Relaxed structures: Mn2CoCuSb2

One point defect at a time was put into Mn2CoCuSb2: Mn vacancy (4-fold site); Co vacancy. The perfect cell has 24 atoms. Its lattice was held, and the atoms relaxed.

A neutral Mn vacancy (4-fold site) in Mn2CoCuSb2 (R3m), 24-atom cell, spin-polarized, relaxed in PBE (GPAW):
{"group": "R3m", "cell": {"a": 8.409, "c": 20.621}, "sites": [["Co", "3a", 0, 0, 0.3788], ["Co", "9b", 0.0005, 0.5002, 0.373], ["Cu", "3a", 0, 0, 0.8747], ["Cu", "9b", 0.0049, 0.5025, 0.8761], ["Mn", "3a", 0, 0, 0.7456], ["Mn", "9b", 0.0007, 0.5004, 0.7473], ["Mn", "9b", 0.003, 0.5015, 0.2529], ["Sb", "3a", 0, 0, 0.0032], ["Sb", "3a", 0, 0, 0.4987], ["Sb", "9b", 0.0044, 0.5022, 0.0034], ["Sb", "9b", 0.1668, 0.3336, 0.8289]]}

A neutral Co vacancy in Mn2CoCuSb2 (R3m), 24-atom cell, spin-polarized, relaxed in PBE (GPAW):
{"group": "R3m", "cell": {"a": 8.409, "c": 20.621}, "sites": [["Co", "9b", 0.1677, 0.3354, 0.2074], ["Cu", "3a", 0, 0, 0.3757], ["Cu", "9b", 0.0012, 0.5006, 0.3753], ["Mn", "3a", 0, 0, 0.2456], ["Mn", "3a", 0, 0, 0.761], ["Mn", "9b", 0.0024, 0.5012, 0.7541], ["Mn", "9b", 0.1684, 0.3368, 0.5787], ["Sb", "3a", 0, 0, 0.5035], ["Sb", "3a", 0, 0, 0.9931], ["Sb", "9b", 0.0004, 0.5002, 0.9964], ["Sb", "9b", 0.0011, 0.5006, 0.5039]]}
